Relaxed structures: HfSiO4

In HfSiO4, every Si atom was replaced by Ti or Sn. Each began in the structure of HfSiO4, and the atoms and the lattice relaxed within its symmetry.

HfTiO4 (I41/amd), held on the lattice of HfSiO4, relaxed in r2SCAN (VASP):
{"group": "I4_1/amd", "origin": 2, "cell": {"a": 6.556, "c": 5.966}, "sites": [["Hf", "4b", 0, 0.25, 0.375], ["O", "16h", 0, 0.0532, 0.6801], ["Ti", "4a", 0, 0.25, 0.875]]}

HfTiO4 (I41/amd), held on the lattice of HfSiO4, relaxed in PBEsol (Quantum ESPRESSO):
{"group": "I4_1/amd", "origin": 2, "cell": {"a": 6.582, "c": 5.966}, "sites": [["Hf", "4b", 0, 0.25, 0.375], ["O", "16h", 0, 0.0539, 0.6799], ["Ti", "4a", 0, 0.25, 0.875]]}
